Relaxed structures: Sc2HfIr3

Films of Sc2HfIr3 with (110) faces were cut to different thicknesses. Each has the bulk's composition, and bare surfaces. The in-plane lattice was held at the bulk's, and all atoms relaxed.

The (110) surface of Sc2HfIr3 (P4/mmm), 4.4 Å film, relaxed in r2SCAN (VASP):
12
Lattice="10.3351 0 0 0 4.439 0 0 0 15.2016" pbc="T T F"
Hf 0 2.219 6.433
Sc 3.455 2.219 6.438
Sc 6.88 2.219 6.438
Ir 1.614 0 6.662
Ir 5.168 0 6.674
Ir 8.721 0 6.662
Ir 1.614 2.219 8.539
Ir 5.168 2.219 8.528
Ir 8.721 2.219 8.539
Hf 0 0 8.769
Sc 3.455 0 8.764
Sc 6.88 0 8.764

The (110) surface of Sc2HfIr3 (P4/mmm), 4.4 Å film, relaxed in PBEsol (VASP):
12
Lattice="10.2469 0 0 0 4.4032 0 0 0 15.2016" pbc="T T F"
Hf 0 2.202 6.428
Sc 3.425 2.202 6.436
Sc 6.822 2.202 6.436
Ir 1.615 0 6.679
Ir 5.123 0 6.696
Ir 8.632 0 6.679
Ir 1.615 2.202 8.523
Ir 5.123 2.202 8.506
Ir 8.632 2.202 8.523
Hf 0 0 8.774
Sc 3.425 0 8.765
Sc 6.822 0 8.765

The (110) surface of Sc2HfIr3 (P4/mmm), 6.6 Å film, relaxed in r2SCAN (VASP):
18
Lattice="10.3351 0 0 0 4.439 0 0 0 17.4032" pbc="T T F"
Hf 0 2.219 6.404
Sc 3.453 2.219 6.364
Sc 6.882 2.219 6.364
Ir 1.639 0 6.604
Ir 5.168 0 6.627
Ir 8.696 0 6.604
Hf 0 0 8.702
Sc 3.46 0 8.702
Sc 6.875 0 8.702
Ir 1.637 2.219 8.702
Ir 5.168 2.219 8.702
Ir 8.698 2.219 8.702
Ir 1.639 0 10.799
Ir 5.168 0 10.776
Ir 8.696 0 10.799
Hf 0 2.219 10.999
Sc 3.453 2.219 11.039
Sc 6.882 2.219 11.039

The (110) surface of Sc2HfIr3 (P4/mmm), 6.6 Å film, relaxed in PBEsol (VASP):
18
Lattice="10.2469 0 0 0 4.4032 0 0 0 17.4032" pbc="T T F"
Hf 0 2.202 6.413
Sc 3.428 2.202 6.384
Sc 6.819 2.202 6.384
Ir 1.641 0 6.619
Ir 5.123 0 6.646
Ir 8.606 0 6.619
Hf 0 0 8.702
Sc 3.432 0 8.702
Sc 6.815 0 8.702
Ir 1.638 2.202 8.702
Ir 5.123 2.202 8.702
Ir 8.609 2.202 8.702
Ir 1.641 0 10.784
Ir 5.123 0 10.757
Ir 8.606 0 10.784
Hf 0 2.202 10.99
Sc 3.428 2.202 11.019
Sc 6.819 2.202 11.019
